Tetragonal Mg2Sc2Au4B from first principles

Mg2Sc2Au4B was derived from Mg2Sc2Ir4B (I4/mmm) by replacing Ir by Au.

Method
r2SCAN: meta-GGA DFT (our DFT code), gave the structure
HSE06: hybrid DFT (our DFT code), relaxed for itself
PBEsol: plane-wave DFT (our DFT code), relaxed for itself
PET-OMat-S: machine-learned potential, relaxed for itself

Computing times, on virtual CPUs of a shared AMD EPYC server
Method | k-points | One run
r2SCAN (our DFT code) | 7×7×7 | 32 s on 1 CPU
r2SCAN (VASP) | 7×7×7 | not given
PBEsol (our DFT code) | 7×7×7 | 32 s on 1 CPU
MGGAC (VASP) | 7×7×7 | not given
r2SCAN+SOC (our DFT code) | 7×7×7 | 63 s on 2 CPUs
HSE06 (our DFT code) | 7×7×7 | 40 s on 8 CPUs
PET-OMat-S | n/a | under 1 s on 1 CPU
One run is the wall time to compute the 9-atom cell from scratch, at fixed geometry with those k-points, plus any analysis of its bands, orbitals and charges, which differs between methods.

A machine-learned potential finds that this structure, once disturbed, distorts and gains at least 108 meV per atom. HSE06 tends to make a metal's bands too wide and its moments too large, so a GGA is often nearer to measurement. The density of states is a broadened average over interpolated bands, and can be 20% or more from the value at the Fermi level itself.

Properties
Property | Method and value
Formation energy (eV/atom) | r2SCAN gives −0.389, HSE06 gives −0.353, PBEsol gives −0.375, PET-OMat-S gives −0.366
Volume per atom (Å³) | r2SCAN gives 17.69, HSE06 gives 17.78, PBEsol gives 17.35, PET-OMat-S gives 18.06
Density of states at E_F (states/eV per atom) | r2SCAN gives 0.52, HSE06 gives 0.43, PBEsol gives 0.56
Highest phonon at Γ (cm⁻¹) | PBEsol gives 505, PET-OMat-S gives 481

It has no band gap in r2SCAN. It has none in HSE06 either.

Stability
At 0 K, PBEsol finds it unstable against strain.

Structure
The crystal is tetragonal (I4/mmm). Its primitive cell in fractional coordinates:
a, b, c = 5.929, 5.929, 5.929 Å; α, β, γ = 112.5°, 112.5°, 103.57°
B 0 0 0
Mg 0.3139 0.3139 0
Mg 0.6861 0.6861 0
Sc 0.75 0.25 0.5
Sc 0.25 0.75 0.5
Au 0.2336 0.2336 0.4671
Au 0.7664 0.7664 0.5329
Au 0.2336 0.7664 0
Au 0.7664 0.2336 0